Relaxed structures: Y2Sc2AlN5

One point defect at a time was put into Y2Sc2AlN5: N vacancy (next to 1 Al); N vacancy (next to 2 Al, 3 Sc and 1 Y). The perfect cell has 30 atoms. Its lattice was held, and the atoms relaxed.

A neutral N vacancy (next to 1 Al) in Y2Sc2AlN5 (Cm), 30-atom cell, relaxed in PBE (Quantum ESPRESSO):
29
Lattice="5.3777 -4.8542 0.0804 5.3777 4.8542 0.0804 -3.8076 0 7.086" pbc="T T T"
Y 5.426 -1.624 0.112
Y 5.426 1.624 0.112
N 3.914 -3.243 0.934
N 3.905 0 0.939
N 3.914 3.243 0.934
Sc 2.514 -1.668 1.493
Sc 2.514 1.668 1.493
Sc 7.86 0 1.602
N 6.374 -1.633 2.348
N 6.374 1.633 2.348
Sc 4.802 -3.179 2.943
Sc 4.872 0 2.888
Sc 4.802 3.179 2.943
N 3.364 -1.643 3.615
N 3.364 1.643 3.615
N 8.756 0 3.69
Al 1.854 -3.215 4.038
Al 1.854 3.215 4.038
Al 1.891 0 4.102
N 0.736 -1.619 4.828
N 0.736 1.619 4.828
N 6.116 0 4.93
Y -0.879 0 5.648
Y 4.463 -1.622 5.719
Y 4.463 1.622 5.719
N 3.158 0 6.642
N 3.175 -3.249 6.701
N 3.175 3.249 6.701
Y 6.955 0 7.145

A neutral N vacancy (next to 2 Al, 3 Sc and 1 Y) in Y2Sc2AlN5 (Cm), 30-atom cell, relaxed in PBE (Quantum ESPRESSO):
29
Lattice="5.3777 -4.8542 0.0804 5.3777 4.8542 0.0804 -3.8076 0 7.086" pbc="T T T"
Y 0.032 -0.001 0.001
Y 5.409 -1.617 0.081
Y 5.406 1.618 0.106
N 3.904 -3.236 0.889
N 3.914 -0.001 0.956
N 3.914 3.237 0.956
Sc 2.484 -1.617 1.509
Sc 2.449 1.618 1.483
Sc 7.862 -0.001 1.59
N 1.009 -0.001 2.277
N 6.386 -1.617 2.357
N 6.359 1.618 2.353
Sc 4.884 -3.236 2.902
Sc 4.938 -0.071 2.87
Sc 4.938 3.307 2.87
N 3.339 -1.645 3.618
N 8.717 0.027 3.698
Al 1.871 -3.236 4.022
Al 1.821 -0.122 4.091
Al 1.821 3.358 4.091
N 0.762 1.618 4.836
N 0.72 -1.626 4.85
N 6.097 0.007 4.93
Y -0.914 0.001 5.629
Y 4.464 -1.619 5.71
Y 4.482 1.618 5.762
N 3.167 0.001 6.65
N 3.167 3.235 6.65
N 3.184 -3.236 6.713
